Relaxed structures: CdMgSSe

Films of CdMgSSe with (11-20) faces were cut to different thicknesses. Each has the bulk's composition, and bare surfaces. Indices refer to the conventional cell of the ordered crystal (R3m). The in-plane lattice was held at the bulk's, and all atoms relaxed.

The (11-20) surface of CdMgSSe (R3m), 4.2 Å film, relaxed in PBEsol (VASP):
8
Lattice="7.1959 0.0001 0 -2.397 6.7822 0 0 0 15.0768" pbc="T T F"
Se -0.925 5.747 6.18
S 3.724 2.447 6.468
Mg 3.375 0.232 7.256
Cd 5.822 3.443 7.266
Cd 7.021 0.052 7.811
Mg 2.176 3.623 7.821
S 2.526 5.838 8.609
Se 0.273 2.356 8.897

The (11-20) surface of CdMgSSe (R3m), 6.2 Å film, relaxed in PBEsol (VASP):
12
Lattice="7.1959 0.0001 0 -2.397 6.7822 0 0 0 17.1536" pbc="T T F"
Se -1.159 5.985 6.234
S 3.579 2.468 6.502
Cd 5.759 3.52 6.842
Mg 3.493 0.121 6.895
Se 0.184 2.458 8.577
Mg 2.606 3.327 8.577
S 2.488 5.822 8.577
Cd -2.228 6.596 8.577
Mg 3.493 0.121 10.258
Cd 5.759 3.52 10.312
S 3.579 2.468 10.651
Se -1.159 5.985 10.919

The (11-20) surface of CdMgSSe (R3m), 8.3 Å film, relaxed in PBEsol (VASP):
16
Lattice="7.1959 0.0001 0 -2.397 6.7822 0 0 0 19.2303" pbc="T T F"
Se -1.148 5.954 6.118
S 3.602 2.477 6.536
Mg 3.379 0.16 7.047
Cd 5.761 3.559 6.977
Cd 4.832 6.665 8.314
Mg 2.575 3.373 8.516
S 2.438 5.846 8.637
Se 0.155 2.485 8.709
Se -1.043 5.876 10.522
S 3.637 2.455 10.593
Mg 1.377 6.764 10.715
Cd 6.03 3.274 10.916
Mg 2.18 3.551 12.183
Cd 6.96 0.168 12.253
S 2.404 5.869 12.694
Se 0.05 2.563 13.112
